Relaxed structures: WMoSe2Te2

Biaxial strain was applied to WMoSe2Te2 in the (0001) plane. Positive strain is tensile. Indices refer to the conventional cell of the ordered crystal (P-6m2). The atoms and the rest of the lattice relaxed, so that the only stress is the imposed one.

WMoSe2Te2 (P-6m2), -2.4% biaxial strain in the (0001) plane, relaxed in rev-vdW-DF2 (VASP):
{"group": "P-6m2", "cell": {"a": 3.336, "c": 13.709}, "sites": [["Mo", "1b", 0, 0, 0.5], ["Se", "2i", "2/3", "1/3", 0.3784], ["Te", "2g", 0, 0, 0.1391], ["W", "1e", "2/3", "1/3", 0]]}

WMoSe2Te2 (P-6m2), -1.2% biaxial strain in the (0001) plane, relaxed in rev-vdW-DF2 (VASP):
{"group": "P-6m2", "cell": {"a": 3.377, "c": 13.627}, "sites": [["Mo", "1b", 0, 0, 0.5], ["Se", "2i", "2/3", "1/3", 0.3787], ["Te", "2g", 0, 0, 0.1386], ["W", "1e", "2/3", "1/3", 0]]}

WMoSe2Te2 (P-6m2), +1.2% biaxial strain in the (0001) plane, relaxed in rev-vdW-DF2 (VASP):
{"group": "P-6m2", "cell": {"a": 3.459, "c": 13.468}, "sites": [["Mo", "1b", 0, 0, 0.5], ["Se", "2i", "2/3", "1/3", 0.3792], ["Te", "2g", 0, 0, 0.1377], ["W", "1e", "2/3", "1/3", 0]]}

WMoSe2Te2 (P-6m2), +2.4% biaxial strain in the (0001) plane, relaxed in rev-vdW-DF2 (VASP):
{"group": "P-6m2", "cell": {"a": 3.5, "c": 13.391}, "sites": [["Mo", "1b", 0, 0, 0.5], ["Se", "2i", "2/3", "1/3", 0.3794], ["Te", "2g", 0, 0, 0.1372], ["W", "1e", "2/3", "1/3", 0]]}

WMoSe2Te2 (P-6m2), +2.4% biaxial strain in the (0001) plane, other dimensions held, relaxed in rev-vdW-DF2 (VASP):
{"group": "P-6m2", "cell": {"a": 3.5, "c": 13.547}, "sites": [["Mo", "1b", 0, 0, 0.5], ["Se", "2i", "2/3", "1/3", 0.3807], ["Te", "2g", 0, 0, 0.1357], ["W", "1e", "2/3", "1/3", 0]]}
